Sr2ZnPAs (Cmc21)

The starting structure is a calculated one from the Open Quantum Materials Database.

Method
We optimised the atoms and lattice with plane-wave PBEsol, keeping the symmetry. We then ran the hybrid HSE06 on the result. For comparison we relaxed it with the machine-learned potential PET-OMat-S and r2SCAN.

Computing times, on virtual CPUs of a shared AMD EPYC server
Method | k-points | One run
PBEsol | 6×4×6 | 81 s on 1 CPU
r2SCAN | 6×4×6 | 64 s on 1 CPU
HISS | 4×2×4 | 66 s on 2 CPUs
HSE06 | 4×2×4 | 74 s on 2 CPUs
PET-OMat-S | n/a | under 1 s on 1 CPU
One run is the wall time to compute the 10-atom cell from scratch, at fixed geometry with those k-points, plus any analysis of its bands, orbitals and charges, which differs between methods. Semilocal runs correct the energies, forces and stresses of HISS and HSE06 for a coarse k-mesh, and a single run's time leaves them out.

The formation energy's elemental references include orthorhombic P. The HSE06 k-mesh is coarse, which can put its gap about 0.05 eV off.

Structure
The crystal is orthorhombic, Cmc21 (No. 36), with a = 4.216 Å, b = 15.969 Å, c = 7.529 Å. Its sites are P 4a (0, 0.1644, 0.276); Zn 4a (0, 0.5938, 0.349); As 4a (0, 0.4356, 0.201); Sr 4a (0, 0.0357, 0.998), 4a (0, 0.2109, 0.657).

Stability
At 0 K, PBEsol finds no imaginary vibration at the zone centre.

Properties
Band gap (eV): PBEsol gives 0.53, HSE06 gives 1.32, r2SCAN gives 0.91
Formation energy (eV/atom): PBEsol gives −0.971, PET-OMat-S gives −0.957, r2SCAN gives −1.139
Volume per atom (Å³): PBEsol gives 25.35, PET-OMat-S gives 26.72, r2SCAN gives 26.26
Bulk modulus (GPa): PBEsol gives 50, PET-OMat-S gives 44, r2SCAN gives 49
Harmonic-mean electron mass (m_e): PBEsol gives 0.142, r2SCAN gives 0.184
Harmonic-mean hole mass (m_e): PBEsol gives 0.28, HSE06 gives 0.35, r2SCAN gives 0.35
Shear modulus (GPa): PBEsol gives 30, PET-OMat-S gives 27, r2SCAN gives 30
Debye temperature from elasticity (K): PBEsol gives 291, PET-OMat-S gives 275, r2SCAN gives 289

In PBEsol the gap is direct; the valence edge is mainly As p.